Relaxed structures: Sn2S3Se

In a sheet of Sn2S3Se, a fraction x of the Sn atoms was replaced by Hf. Every composition used one cell of 24 atoms with 8 of these sites, and the atoms and the in-plane lattice relaxed.

A sheet of Sn2S3Se, relaxed in r2SCAN (VASP):
24
Lattice="3.7154 12.8361 0 -7.4309 0 0 0 0 16.2325" pbc="T T F"
Se -6.502 0.559 6.44
Se -2.787 0.559 6.44
S -0.929 10.122 6.646
S 2.787 10.122 6.646
S -4.644 3.823 6.689
S -0.929 3.823 6.689
S -2.787 6.969 6.733
S 0.929 6.969 6.733
Sn -4.644 1.633 8.066
Sn -0.929 1.633 8.066
Sn -2.787 11.237 8.065
Sn 0.929 11.237 8.065
Sn -2.787 4.827 8.167
Sn 0.929 4.827 8.167
Sn -4.644 8.059 8.168
Sn -0.929 8.059 8.168
S -6.502 2.637 9.544
S -2.787 2.637 9.544
S -0.929 12.327 9.499
S 2.787 12.327 9.499
S -2.787 9.174 9.587
S 0.929 9.174 9.587
Se -4.644 5.901 9.793
Se -0.929 5.901 9.793

A sheet of Sn2S3Se, relaxed in PBEsol (VASP):
24
Lattice="3.6892 12.7418 0 -7.3783 0 0 0 0 16.2325" pbc="T T F"
Se -6.456 0.557 6.426
Se -2.767 0.557 6.426
S -0.922 10.045 6.633
S 2.767 10.045 6.633
S -4.611 3.795 6.676
S -0.922 3.795 6.676
S -2.767 6.918 6.723
S 0.922 6.918 6.723
Sn -4.611 1.621 8.065
Sn -0.922 1.621 8.065
Sn -2.767 11.156 8.06
Sn 0.922 11.156 8.06
Sn -2.767 4.792 8.168
Sn 0.922 4.792 8.168
Sn -4.611 7.998 8.173
Sn -0.922 7.998 8.173
S -0.922 12.237 9.509
S 2.767 12.237 9.509
S -6.456 2.618 9.557
S -2.767 2.618 9.557
S -2.767 9.11 9.6
S 0.922 9.11 9.6
Se -4.611 5.855 9.807
Se -0.922 5.855 9.807

A sheet of HfSn3S6Se2, relaxed in r2SCAN (VASP):
24
Lattice="3.7164 12.8291 0 -7.4327 0 0 0 0 16.4162" pbc="T T F"
Se -6.581 0.583 6.586
Se -2.71 0.583 6.586
S 2.787 10.13 6.736
S -0.929 10.154 6.66
S -4.645 3.803 6.819
S -2.795 6.948 6.78
S 0.937 6.948 6.78
S -0.929 3.751 6.852
Sn -4.645 1.6 8.12
Hf -0.929 8.094 8.067
Sn -2.79 11.239 8.148
Sn 0.932 11.239 8.148
Sn -4.645 8.062 8.236
Sn -2.763 4.828 8.269
Sn 0.905 4.828 8.269
Hf -0.929 1.641 8.414
S -2.741 9.144 9.608
S 0.883 9.144 9.608
S -0.929 12.301 9.575
S -6.459 2.633 9.691
S -2.832 2.633 9.691
S 2.787 12.286 9.655
Se -0.929 5.944 9.844
Se -4.645 5.934 9.856

A sheet of HfSn3S6Se2, relaxed in PBEsol (VASP):
24
Lattice="3.6877 12.7204 0 -7.3754 0 0 0 0 16.4162" pbc="T T F"
Se -6.567 0.601 6.613
Se -2.652 0.601 6.613
S -0.922 10.097 6.616
S -2.78 6.879 6.733
S 0.936 6.879 6.733
S 2.766 10.051 6.72
S -4.61 3.762 6.812
S -0.922 3.669 6.864
Hf -0.922 8.032 7.973
Sn -4.61 1.581 8.132
Sn -4.61 7.995 8.222
Sn -2.768 11.144 8.153
Sn 0.925 11.144 8.153
Sn -2.735 4.787 8.261
Sn 0.891 4.787 8.261
Hf -0.922 1.62 8.514
S -2.691 9.045 9.588
S 0.847 9.045 9.588
S -0.922 12.19 9.598
S -6.394 2.623 9.735
S -2.825 2.623 9.735
S 2.766 12.158 9.704
Se -0.922 5.938 9.821
Se -4.61 5.892 9.852

A sheet of HfSnS3Se, relaxed in r2SCAN (VASP):
24
Lattice="3.6872 12.8927 0 -7.3745 0 0 0 0 16.4227" pbc="T T F"
Se -6.453 0.641 6.622
Se -2.765 0.641 6.622
S -0.922 10.229 6.687
S 2.765 10.229 6.687
S -2.765 7.006 6.769
S 0.922 7.006 6.769
S -4.609 3.786 6.869
S -0.922 3.786 6.869
Hf -4.609 8.124 8.114
Hf -0.922 8.124 8.114
Sn -2.765 11.309 8.131
Sn 0.922 11.309 8.131
Hf -4.609 1.626 8.327
Hf -0.922 1.626 8.327
Sn -2.765 4.859 8.275
Sn 0.922 4.859 8.275
S -2.765 9.139 9.56
S 0.922 9.139 9.56
S -0.922 12.312 9.621
S 2.765 12.312 9.621
S -6.453 2.609 9.722
S -2.765 2.609 9.722
Se -4.609 5.969 9.839
Se -0.922 5.969 9.839

A sheet of HfSnS3Se, relaxed in PBEsol (VASP):
24
Lattice="3.6191 12.8547 0 -7.2383 0 0 0 0 16.4227" pbc="T T F"
S -2.714 6.935 6.644
S 0.905 6.935 6.644
S -0.905 10.212 6.597
S 2.714 10.212 6.597
Se -6.334 0.699 6.715
Se -2.714 0.699 6.715
S -4.524 3.642 6.916
S -0.905 3.642 6.916
Hf -4.524 8.107 7.963
Hf -0.905 8.107 7.963
Sn -2.714 11.258 8.115
Sn 0.905 11.258 8.115
Sn -2.714 4.873 8.244
Sn 0.905 4.873 8.244
Hf -4.524 1.635 8.539
Hf -0.905 1.635 8.539
S -2.714 9.068 9.47
S 0.905 9.068 9.47
S -0.905 12.244 9.666
S 2.714 12.244 9.666
Se -4.524 6.054 9.788
Se -0.905 6.054 9.788
S -6.333 2.653 9.877
S -2.714 2.653 9.877

A sheet of Hf3SnS6Se2, relaxed in r2SCAN (VASP):
24
Lattice="3.6976 12.7487 0 -7.3951 0 0 0 0 16.4292" pbc="T T F"
Se -6.471 0.581 6.603
Se -2.773 0.579 6.585
S -0.958 10.082 6.728
S 2.806 10.082 6.728
S -2.773 6.9 6.824
S 0.924 6.903 6.801
S -4.581 3.762 6.859
S -0.966 3.762 6.859
Sn 0.924 11.183 8.143
Hf 0.924 4.772 8.162
Hf -4.612 8.013 8.166
Hf -0.934 8.013 8.166
Hf -2.773 11.15 8.171
Hf -4.642 1.616 8.253
Hf -0.904 1.616 8.253
Sn -2.773 4.818 8.403
S -6.471 2.656 9.628
S -2.773 9.062 9.588
S 0.924 9.085 9.587
S -0.952 12.226 9.603
S 2.801 12.226 9.603
S -2.773 2.578 9.689
Se -4.699 5.911 9.875
Se -0.847 5.911 9.875

A sheet of Hf3SnS6Se2, relaxed in PBEsol (VASP):
24
Lattice="3.6603 12.5883 0 -7.3207 0 0 0 0 16.4292" pbc="T T F"
Se -6.406 0.591 6.622
Se -2.745 0.601 6.609
S 0.915 6.803 6.733
S -0.955 9.979 6.699
S 2.785 9.979 6.699
S -2.745 6.786 6.774
S -4.512 3.693 6.871
S -0.978 3.693 6.871
Hf 0.915 4.704 8.121
Hf -4.56 7.91 8.097
Hf -0.93 7.91 8.097
Hf -2.745 11.004 8.171
Sn 0.915 11.049 8.158
Hf -4.6 1.59 8.307
Hf -0.89 1.59 8.307
Sn -2.745 4.766 8.457
S -2.745 8.914 9.558
S 0.915 8.941 9.557
S -0.96 12.057 9.645
S 2.79 12.057 9.645
S -6.406 2.656 9.663
S -2.745 2.531 9.751
Se -4.698 5.875 9.869
Se -0.793 5.875 9.869

A sheet of Hf2S3Se, relaxed in r2SCAN (VASP):
24
Lattice="3.6738 12.6975 0 -7.3475 0 0 0 0 16.4356" pbc="T T F"
Se -6.429 0.547 6.565
Se -2.755 0.547 6.565
S -4.592 3.775 6.827
S -0.918 3.775 6.827
S -0.918 10.034 6.785
S 2.755 10.034 6.785
S -2.755 6.894 6.861
S 0.918 6.894 6.861
Hf -4.592 1.618 8.187
Hf -0.918 1.618 8.187
Hf -2.755 4.773 8.249
Hf 0.918 4.773 8.249
Hf -2.755 11.114 8.18
Hf 0.918 11.114 8.18
Hf -4.592 7.974 8.255
Hf -0.918 7.974 8.255
S -6.429 2.615 9.609
S -2.755 2.615 9.609
S -0.918 12.194 9.575
S 2.755 12.194 9.575
S -2.755 9.053 9.65
S 0.918 9.053 9.65
Se -4.592 5.843 9.87
Se -0.918 5.843 9.87

A sheet of Hf2S3Se, relaxed in PBEsol (VASP):
24
Lattice="3.6254 12.5174 0 -7.2508 0 0 0 0 16.4356" pbc="T T F"
Se -6.344 0.538 6.557
Se -2.719 0.538 6.557
S -4.532 3.717 6.809
S -0.906 3.717 6.809
S -2.719 6.797 6.835
S 0.906 6.797 6.835
S -0.906 9.9 6.773
S 2.719 9.9 6.773
Hf -4.532 1.594 8.196
Hf -0.906 1.594 8.196
Hf -2.719 4.706 8.239
Hf 0.906 4.706 8.239
Hf -4.532 7.86 8.247
Hf -0.906 7.86 8.247
Hf -2.719 10.957 8.188
Hf 0.906 10.957 8.188
S -6.344 2.583 9.626
S -2.719 2.583 9.626
S -0.906 12.02 9.601
S 2.719 12.02 9.601
S -2.719 8.917 9.663
S 0.906 8.917 9.663
Se -4.532 5.761 9.879
Se -0.906 5.761 9.879
